Relaxed structures: BaAg4Sb2

Films of BaAg4Sb2 were cut with (001) or (100) faces. Each has the bulk's composition, and bare surfaces. Indices refer to the conventional cell of the ordered crystal (P42/mnm). The in-plane lattice was held at the bulk's, and all atoms relaxed.

BaAg4Sb2 (P42/mnm), relaxed in PBEsol:
{"group": "P4_2/mnm", "cell": {"a": 8.481, "c": 4.491}, "sites": [["Ag", "8i", 0.0871, 0.3509, 0.5], ["Ba", "2a", 0, 0, 0], ["Sb", "4f", 0.2183, 0.7817, 0.5]]}

The (001) surface of BaAg4Sb2 (P42/mnm), 11.2 Å film, relaxed in r2SCAN:
35
Lattice="8.6332 0 0 0 8.6332 0 0 0 21.9819" pbc="T T F"
Sb 6.696 1.938 6.153
Sb 1.938 6.696 6.153
Ba 4.317 4.317 6.269
Ag 2.868 0.549 6.828
Ag 0.549 2.868 6.828
Ag 8.085 5.766 6.828
Ag 5.766 8.085 6.828
Ba 0 0 8.651
Ag 5.136 1.471 8.678
Sb 2.517 2.517 8.71
Ag 7.162 3.497 8.678
Ag 1.471 5.136 8.678
Sb 6.116 6.116 8.71
Ag 3.497 7.162 8.678
Ag 3.039 0.74 10.991
Sb 6.778 1.856 10.991
Ag 0.74 3.039 10.991
Ba 4.317 4.317 10.991
Ag 7.893 5.594 10.991
Sb 1.856 6.778 10.991
Ag 5.594 7.893 10.991
Ba 0 0 13.331
Ag 5.136 1.471 13.304
Sb 2.517 2.517 13.272
Ag 7.162 3.497 13.304
Ag 1.471 5.136 13.304
Sb 6.116 6.116 13.272
Ag 3.497 7.162 13.304
Ag 2.868 0.549 15.154
Ag 0.549 2.868 15.154
Ag 8.085 5.766 15.154
Ag 5.766 8.085 15.154
Ba 4.317 4.317 15.713
Sb 6.696 1.938 15.829
Sb 1.938 6.696 15.829

The (001) surface of BaAg4Sb2 (P42/mnm), 11.2 Å film, relaxed in PBEsol:
35
Lattice="8.4812 0 0 0 8.4812 0 0 0 21.9819" pbc="T T F"
Sb 6.582 1.899 6.239
Sb 1.899 6.582 6.239
Ba 4.241 4.241 6.366
Ag 2.853 0.574 6.859
Ag 0.574 2.853 6.859
Ag 7.907 5.628 6.859
Ag 5.628 7.907 6.859
Ba 0 0 8.67
Ag 5.049 1.408 8.734
Ag 7.073 3.432 8.734
Ag 1.408 5.049 8.734
Ag 3.432 7.073 8.734
Sb 2.477 2.477 8.759
Sb 6.004 6.004 8.759
Ag 2.994 0.742 10.991
Sb 6.673 1.809 10.991
Ag 0.742 2.994 10.991
Ba 4.241 4.241 10.991
Ag 7.739 5.488 10.991
Sb 1.809 6.673 10.991
Ag 5.488 7.739 10.991
Ag 5.049 1.408 13.248
Sb 2.477 2.477 13.223
Ag 7.073 3.432 13.248
Ag 1.408 5.049 13.248
Sb 6.004 6.004 13.223
Ag 3.432 7.073 13.248
Ba 0 0 13.312
Ag 2.853 0.574 15.123
Ag 0.574 2.853 15.123
Ag 7.907 5.628 15.123
Ag 5.628 7.907 15.123
Ba 4.241 4.241 15.616
Sb 6.582 1.899 15.743
Sb 1.899 6.582 15.743

The (100) surface of BaAg4Sb2 (P42/mnm), 12.7 Å film, relaxed in r2SCAN:
21
Lattice="8.6332 0 0 0 4.562 0 0 0 25.1848" pbc="T T F"
Sb 6.789 0 6.332
Ag 7.836 2.281 7.284
Ag 0.678 0 7.811
Ba 4.338 2.281 7.985
Ag 6.822 0 9.13
Ag 0.686 2.281 9.761
Sb 2.406 0 9.919
Sb 6.578 2.281 10.83
Ag 4.925 0 11.283
Ag 3.039 2.281 11.709
Ba 0 0 12.592
Ag 5.595 2.281 13.475
Ag 3.708 0 13.902
Sb 2.055 2.281 14.355
Sb 6.228 0 15.265
Ag 7.947 2.281 15.424
Ag 1.811 0 16.055
Ba 4.295 2.281 17.199
Ag 7.955 0 17.374
Ag 0.798 2.281 17.901
Sb 1.844 0 18.853

The (100) surface of BaAg4Sb2 (P42/mnm), 12.7 Å film, relaxed in PBEsol:
21
Lattice="8.4812 0 0 0 4.4908 0 0 0 25.1848" pbc="T T F"
Sb 6.706 0 6.369
Ag 7.672 2.245 7.454
Ag 0.719 0 7.897
Ba 4.232 2.245 8.046
Ag 6.695 0 9.145
Ag 0.73 2.245 9.837
Sb 2.409 0 10.015
Sb 6.511 2.245 10.805
Ag 4.897 0 11.343
Ag 3.011 2.245 11.769
Ba 0 0 12.592
Ag 5.47 2.245 13.416
Ag 3.585 0 13.842
Sb 1.97 2.245 14.38
Sb 6.072 0 15.17
Ag 7.752 2.245 15.348
Ag 1.786 0 16.04
Ba 4.249 2.245 17.139
Ag 7.762 0 17.288
Ag 0.809 2.245 17.731
Sb 1.776 0 18.816
